Computed properties of LaGaBi2O6 (R3)

This crystal was derived from LaGaAl2O6 (R3; itself made from LaGaO3 by substitution) by replacing Al by Bi.

How was it computed?
Our DFT code relaxed the cell in PBE, with our DFT code's soft PAW datasets, plane waves to 420 eV, Gaussian smearing of 0.02 eV. That geometry also served for the hybrid HSE06 (VASP). A copy was also relaxed with the machine-learned potential MACE-MPA-0+D3(BJ).

Computing times, on virtual CPUs of a shared Intel Xeon (Granite Rapids) server
Method | k-points | One run
PBE (our DFT code) | 6×6×6 | 99 s on 1 CPU
r2SCAN+rVV10 (our DFT code) | 6×6×6 | 1.7 min on 1 CPU
HSE06 (VASP) | 3×3×3 | not given
MACE-MPA-0+D3(BJ) | n/a | under 1 s on 1 CPU
One run is the wall time to compute the 10-atom cell from scratch, at fixed geometry with those k-points, plus any analysis of its bands, orbitals and charges, which differs between methods.

Spin-orbit coupling is left out of the properties listed below, though the crystal holds Bi.

What does the calculation predict?
Property | PBE | HSE06 | MACE-MPA-0+D3(BJ)
Band gap (eV) | 2.53 | 3.59 | n/a
Formation energy (eV/atom) | −1.812 | n/a | −2.088
Volume per atom (Å³) | 15.31 | n/a | 14.88
Bulk modulus (GPa) | 91 | n/a | 107
Shear modulus (GPa) | 34 | n/a | 34

In PBE the gap is nearly direct; the valence edge is mainly O p.

What is known of its stability?
At 0 K, PBE finds no imaginary vibration at the zone centre.

Where are the atoms?
The crystal is trigonal (R3). Its primitive cell in extended XYZ format, in Å:
10
Lattice="2.9216 1.6868 5.1792 -2.9216 1.6868 5.1792 0 -3.3736 5.1792" pbc="T T T"
O 1.578 0.18 6.359
O -0.945 1.277 6.359
O -0.633 -1.456 6.359
O -1.757 -0.258 8.695
O 0.655 1.651 8.695
O 1.102 -1.393 8.695
Bi 0 0 0.26
Bi 0 0 12.401
Ga 0 0 7.74
La 0 0 4.356

La has 6 O at 2.42 to 2.56 Å; Ga has 6 O at 2.02 to 2.10 Å; Bi has 6 O at 2.22 to 2.66 Å.